Relaxed structures: WMoSSe3

In WMoSSe3, one Se atom in 12 (site 2 of 3) was replaced by Cl, As or I. All runs used one cell of 24 atoms, in which the atoms and the lattice relaxed.

Cl substituting for Se (site 2 of 3) in WMoSSe3 (P3m1), 1 in 12, spin-polarized, relaxed in PBE+D3(BJ) (VASP):
{"group": "P3m1", "cell": {"a": 6.463, "c": 12.572}, "sites": [["Cl", "1c", "2/3", "1/3", 0.6225], ["Mo", "1c", "2/3", "1/3", 0.2482], ["Mo", "3d", 0.1666, 0.3332, 0.2483], ["S", "1c", "2/3", "1/3", 0.8785], ["S", "3d", 0.1687, 0.3375, 0.8787], ["Se", "1a", 0, 0, 0.1133], ["Se", "1a", 0, 0, 0.3829], ["Se", "3d", 0.1659, 0.3319, 0.619], ["Se", "3d", 0.5, 0, 0.1135], ["Se", "3d", 0.5002, 0.0004, 0.383], ["W", "1a", 0, 0, 0.7568], ["W", "3d", 0.0002, 0.5001, 0.7567]]}

As substituting for Se (site 2 of 3) in WMoSSe3 (P3m1), 1 in 12, relaxed in PBE+D3(BJ) (VASP):
{"group": "P3m1", "cell": {"a": 6.512, "c": 12.418}, "sites": [["As", "1c", "2/3", "1/3", 0.6174], ["Mo", "1c", "2/3", "1/3", 0.2481], ["Mo", "3d", 0.1668, 0.3336, 0.2484], ["S", "1c", "2/3", "1/3", 0.8793], ["S", "3d", 0.1656, 0.3311, 0.8783], ["Se", "1a", 0, 0, 0.113], ["Se", "1a", 0, 0, 0.3834], ["Se", "3d", 0.0002, 0.5001, 0.1128], ["Se", "3d", 0.167, 0.3341, 0.6202], ["Se", "3d", 0.5005, 0.0011, 0.3838], ["W", "1a", 0, 0, 0.7566], ["W", "3d", 0.5009, 0.0019, 0.7572]]}

I substituting for Se (site 2 of 3) in WMoSSe3 (P3m1), 1 in 12, relaxed in PBE+D3(BJ) (VASP):
{"group": "P3m1", "cell": {"a": 6.504, "c": 12.706}, "sites": [["I", "1c", "2/3", "1/3", 0.6024], ["Mo", "1c", "2/3", "1/3", 0.2469], ["Mo", "3d", 0.1663, 0.3326, 0.2461], ["S", "1c", "2/3", "1/3", 0.8779], ["S", "3d", 0.1673, 0.3346, 0.8819], ["Se", "1a", 0, 0, 0.1132], ["Se", "1a", 0, 0, 0.3795], ["Se", "3d", 0.0018, 0.5009, 0.3788], ["Se", "3d", 0.1664, 0.3328, 0.625], ["Se", "3d", 0.5002, 0.0004, 0.1135], ["W", "1a", 0, 0, 0.7604], ["W", "3d", 0.0057, 0.5028, 0.7612]]}
